HfMoO4 (I41/amd)

The starting structure is a calculated one from the Alexandria database (agm002301346).

HSE06: hybrid DFT (our DFT code), gave the structure
r2SCAN: meta-GGA DFT (our DFT code), relaxed for itself
PET-OMat-S: machine-learned potential, relaxed for itself
r2SCAN+D3(BJ)-ATM: meta-GGA DFT (our DFT code), relaxed for itself

Computing times, on virtual CPUs of a shared AMD EPYC server
Method | k-points | One run
HSE06 (our DFT code) | 7×7×7 | 62 s on 12 CPUs
r2SCAN (our DFT code) | 7×7×7 | 94 s on 1 CPU
r2SCAN+D3(BJ)-ATM (our DFT code) | 7×7×7 | 47 s on 1 CPU
HISS (our DFT code) | 3×3×3 | 73 s on 1 CPU
PET-OMat-S | n/a | under 1 s on 1 CPU
PBEsol+DMFT (w2dynamics) | 8×8×8 | not given
One run is the wall time to compute the 12-atom cell from scratch, at fixed geometry with those k-points, plus any analysis of its bands, orbitals and charges, which differs between methods. Semilocal runs correct the energies, forces and stresses of HISS (our DFT code) for a coarse k-mesh, and a single run's time leaves them out. DMFT's k-points and times are for primitive cells, which can have fewer atoms, and one run covers its bands and all the iterations of its loop.

Bulk HfMoO4 was computed with parallel spins. At its relaxed geometry under PBEsol, the lower of two antiparallel starts ends within 15 meV per magnetic atom, so the true order is left open.

Tetragonal, I41/amd (No. 141, origin choice 1), with a = 4.979 Å, c = 9.960 Å
O 16f (0.244, 1/4, 0.125)
Mo 4a (0, 0, 0)
Hf 4b (0, 0, 1/2)

Hf has 8 O at 2.17 Å; Mo has 8 O at 2.14 Å.

Property | HSE06 | r2SCAN | PET-OMat-S | r2SCAN+D3(BJ)-ATM
Band gap (eV) | 3.06 | 1.82 | n/a | 1.81
Formation energy (eV/atom) | −2.679 | −2.824 | n/a | −2.850
Spin moment per atom (μB) | 0.33 | 0.33 | n/a | 0.33
Volume per atom (Å³) | 10.29 | 10.39 | 10.67 | 10.34
Bulk modulus (GPa) | n/a | n/a | 258 | n/a
Harmonic-mean electron mass (m_e) | n/a | 1.034 | n/a | 1.024
Harmonic-mean hole mass (m_e) | n/a | 2.06 | n/a | 2.05
Shear modulus (GPa) | n/a | n/a | 136 | n/a

N12 typically makes a semiconductor's gap 0.9 eV too narrow. N12 in the program VASP disagrees on the band gap, giving 0.57 eV. The hybrid HISS in our DFT code disagrees on the band gap, giving 4.22 eV. Dynamical mean-field theory (PBEsol+DMFT in w2dynamics; U = 3.7 eV and J = 0.53 eV on Mo d; a static U of 8 eV on O p) describes the paramagnet at 600 K. Such results depend on U and J, and a gap is typically 0.6 eV off. The paramagnet is an insulator, whose states are 83% Mo d just below the gap and 90% just above. It has a gap of about 2.0 eV and unscreened d moments of up to 1.9 μB.

At 0 K, PBEsol in our DFT code finds it unstable, with imaginary vibration at the zone centre (down to 87i cm⁻¹).